Cubic Zn3PtSn8 from first principles

Zn3PtSn8 was modelled from ZnSn2 (Fm-3m) by replacing 25% of the Zn by Cd in an ordered pattern, then replacing Cd by Pt.

Method
The geometry is from r2SCAN (500 eV cutoff) under symmetry constraints. Values from PBEsol, the machine-learned potential MACE-MPA-0 and the hybrid HISS follow a separate relaxation.

Computing times, on virtual CPUs of a shared AMD EPYC server
Method | k-points | One run
r2SCAN | 5×5×5 | 24 s on 1 CPU
PBEsol | 5×5×5 | 19 s on 1 CPU
r2SCAN+SOC | 5×5×5 | 35 s on 2 CPUs
HSE06 | 5×5×5 | 28 s on 8 CPUs
HISS | 5×5×5 | 30 s on 8 CPUs
MACE-MPA-0 | n/a | under 1 s on 1 CPU
One run is the wall time to compute the 12-atom cell from scratch, at fixed geometry with those k-points, plus any analysis of its bands, orbitals and charges, which differs between methods.

HISS tends to make a metal's bands too wide and its moments too large, so a GGA is often nearer to measurement. HISS is a doubly range-separated hybrid on PBE, with exact exchange only at middle range. The density of states is a broadened average over interpolated bands, and can be 20% or more from the value at the Fermi level itself.

Structure
The crystal is cubic (Pm-3m). Its primitive cell in extended XYZ format, in Å:
12
Lattice="0 0 6.63 6.63 0 0 0 6.63 0" pbc="T T T"
Pt 0 0 0
Zn 3.315 3.315 0
Zn 0 3.315 3.315
Zn 3.315 0 3.315
Sn 1.634 1.634 1.634
Sn 4.996 4.996 1.634
Sn 1.634 4.996 4.996
Sn 4.996 1.634 4.996
Sn 4.996 4.996 4.996
Sn 1.634 1.634 4.996
Sn 4.996 1.634 1.634
Sn 1.634 4.996 1.634

Stability
At 0 K, r2SCAN finds no imaginary vibration at the zone centre. In r2SCAN it is unstable against its elements.

Properties
Property | r2SCAN | PBEsol | MACE-MPA-0 | HISS
Formation energy (eV/atom) | 0.026 | −0.064 | −0.060 | n/a
Volume per atom (Å³) | 24.29 | 23.82 | 25.10 | 24.21
Bulk modulus (GPa) | n/a | n/a | 57 | n/a
Density of states within 0.4 eV of E_F (states/eV per atom) | 0.48 | 0.50 | n/a | 0.43
Highest phonon at Γ (cm⁻¹) | 148 | 152 | 129 | 152

It has no band gap in r2SCAN, and the states at the Fermi level are mainly Sn p. It has none in HSE06 or HISS either. With 6×6×6 k-points in place of 5×5×5, r2SCAN gives a density of states within 0.4 eV of E_F of 0.43 states/eV per atom.